Computed properties of CaCu3Si3GeO12 (R-3)

CaCu3Si3GeO12 was modelled from CaCu3Ge4O12 (Im-3) by replacing 75% of the Ge by Si in an ordered pattern.

HSE06: hybrid DFT (our DFT code), gave the structure
r2SCAN: meta-GGA DFT (our DFT code), relaxed for itself

Computing times, on virtual CPUs of a shared AMD EPYC server
Method | k-points | One run
HSE06 (our DFT code) | 3×3×3 | 58 s on 2 CPUs
r2SCAN (our DFT code) | 4×4×4 | 53 s on 1 CPU
r2SCAN+rVV10 (our DFT code) | 4×4×4 | 58 s on 1 CPU
B3LYP (our DFT code) | 3×3×3 | 60 s on 2 CPUs
PBEsol+DMFT (w2dynamics) | 6×6×6 | not given
One run is the wall time to compute the 20-atom cell from scratch, at fixed geometry with those k-points, plus any analysis of its bands, orbitals and charges, which differs between methods. Semilocal runs correct the energies, forces and stresses of HSE06 (our DFT code) and B3LYP (our DFT code) for a coarse k-mesh, and a single run's time leaves them out. DMFT's k-points and times are for primitive cells, which can have fewer atoms, and one run covers its bands and all the iterations of its loop.

The HSE06 k-mesh is coarse, which can put its gap about 0.05 eV off. Bulk CaCu3Si3GeO12 was computed with parallel spins. At its relaxed geometry under PBEsol, one antiparallel start ends within 15 meV per magnetic atom, so the true order is left open.

Band gap (eV): HSE06 gives 4.22, r2SCAN gives 1.77
Formation energy (eV/atom): HSE06 gives −1.981, r2SCAN gives −2.080
Spin moment per atom (μB): HSE06 gives 0.15, r2SCAN gives 0.15
Volume per atom (Å³): HSE06 gives 8.58, r2SCAN gives 8.61

LDA in the program VASP disagrees on the band gap, giving 0.63 eV. GAM typically makes a semiconductor's gap 0.7 eV too narrow. GAM in the program VASP disagrees on the band gap, giving 0.66 eV. Dynamical mean-field theory (PBEsol+DMFT in w2dynamics; U = 9.4 eV and J = 0.98 eV on Cu d; a static U of 8 eV on O p) describes the paramagnet at 600 K. Such results depend on U and J, and a gap is typically 0.6 eV off. The paramagnet is an insulator, whose states are 57% Cu d just below the gap and 85% just above. It has a gap of about 3.7 eV and unscreened d moments of up to 0.9 μB.

At 0 K, PBEsol in our DFT code finds no imaginary vibration at the zone centre. Its HSE06 energy of mixing from CaCu3Ge4O12 and CaCu3Si4O12 in the Im-3 structure is +6 meV/atom.

The crystal is trigonal (R-3). Its primitive cell in fractional coordinates:
a, b, c = 6.063, 6.063, 6.06 Å; α, β, γ = 109.46°, 109.46°, 109.48°
O 0.1929 0.7043 0.8968
O 0.8071 0.2957 0.1032
O 0.7996 0.6949 0.5109
O 0.2004 0.3051 0.4891
O 0.3051 0.1048 0.8161
O 0.6949 0.8952 0.1839
O 0.2957 0.4886 0.1924
O 0.7043 0.5114 0.8076
O 0.4886 0.1929 0.2961
O 0.5114 0.8071 0.7039
O 0.1048 0.7996 0.2887
O 0.8952 0.2004 0.7113
Ca 0 0 0
Cu 0.5 0.5 0
Cu 0.5 0 0.5
Cu 0 0.5 0.5
Si 0.5 0 0
Si 0.5 0.5 0.5
Si 0 0.5 0
Ge 0 0 0.5